Relaxed structures: ZnSiO3

One point defect at a time was put into ZnSiO3: O vacancy (2-fold site); Si vacancy; Zn vacancy. The perfect cell has 40 atoms. Its lattice was held, and the atoms relaxed.

A neutral O vacancy (2-fold site) in ZnSiO3 (R32), 40-atom cell, relaxed in PBE (VASP):
39
Lattice="-4.9702 -2.8696 4.2986 -4.9702 2.8696 -4.2986 0 -5.7391 -4.2986" pbc="T T T"
Si -4.972 -2.854 -7.305
O -5.643 -4.283 -6.453
O -5.841 -1.557 -6.458
Zn -7.445 -4.271 -5.028
Zn -2.422 -4.245 -5.018
Zn -4.954 -0.008 -4.851
O -4.205 -4.653 -4.371
O -6.765 -2.566 -4.267
O -6.262 -5.645 -4.204
O -3.89 -1.542 -4.244
Zn -5.064 -3.145 -3.347
Si -4.839 -5.843 -3.084
Si -7.459 -1.396 -3.008
Si -2.487 -1.425 -2.978
O -5.629 -7.152 -2.161
O -3.315 -5.665 -2.18
O -8.348 -5.58 -2.164
O -3.03 -2.899 -2.213
O -3.397 -0.148 -2.161
O -8.205 -2.851 -2.141
O -5.954 -1.209 -2.11
Si -2.437 -4.293 -1.311
Si -4.958 0.007 -1.337
Si -7.638 -4.254 -1.221
Zn -5.129 -3.046 -0.893
O -6.723 -5.376 -0.138
O -4.35 -1.258 -0.064
O -4.297 -7.443 -0.014
O -3.801 -4.289 -0.049
O -6.901 -3.107 0.04
O -1.813 -3.136 -0.01
O -9.257 -1.137 0.001
O -1.319 0.013 -0.027
Zn -2.495 -1.424 0.575
Zn -4.952 -5.717 0.726
Zn -7.424 -1.353 0.707
O -5.854 -4.161 2.123
O -3.394 -2.976 2.134
Si -4.951 -2.867 2.981

A neutral Si vacancy in ZnSiO3 (R32), 40-atom cell, spin-polarized, relaxed in PBE (VASP):
{"group": "R3", "cell": {"a": 9.94, "c": 12.896}, "sites": [["O", "9b", 0.0117, 0.357, 0.1723], ["O", "9b", 0.0126, 0.6378, 0.9935], ["O", "9b", 0.0218, 0.2005, 0.3329], ["O", "9b", 0.0323, 0.8613, 0.166], ["O", "9b", 0.1462, 0.675, 0.4938], ["O", "9b", 0.1518, 0.0222, 0.0146], ["O", "9b", 0.166, 0.6754, 0.1652], ["O", "9b", 0.1714, 0.4678, 0.3363], ["Si", "3a", 0, 0, 0.0956], ["Si", "9b", 0.0109, 0.5101, 0.1023], ["Si", "9b", 0.1604, 0.3336, 0.2324], ["Zn", "3a", 0, 0, 0.3694], ["Zn", "3a", 0, 0, 0.6053], ["Zn", "9b", 0.0146, 0.5154, 0.3927], ["Zn", "9b", 0.0364, 0.5171, 0.6083]]}

A neutral Zn vacancy in ZnSiO3 (R32), 40-atom cell, spin-polarized, relaxed in PBE (VASP):
{"group": "R3", "cell": {"a": 9.94, "c": 12.896}, "sites": [["O", "9b", 0.001, 0.317, 0.4973], ["O", "9b", 0.0136, 0.8473, 0.1669], ["O", "9b", 0.0312, 0.6959, 0.336], ["O", "9b", 0.039, 0.2068, 0.3302], ["O", "9b", 0.1348, 0.0007, 0.0004], ["O", "9b", 0.1493, 0.6681, 0.1685], ["O", "9b", 0.1668, 0.1528, 0.8332], ["O", "9b", 0.1714, 0.4719, 0.3303], ["Si", "3a", 0, 0, 0.1021], ["Si", "3a", 0, 0, 0.8972], ["Si", "9b", 0.006, 0.5069, 0.101], ["Si", "9b", 0.1665, 0.8327, 0.2319], ["Zn", "3a", 0, 0, 0.584], ["Zn", "9b", 0.0046, 0.4989, 0.3919], ["Zn", "9b", 0.1694, 0.8306, 0.9555]]}
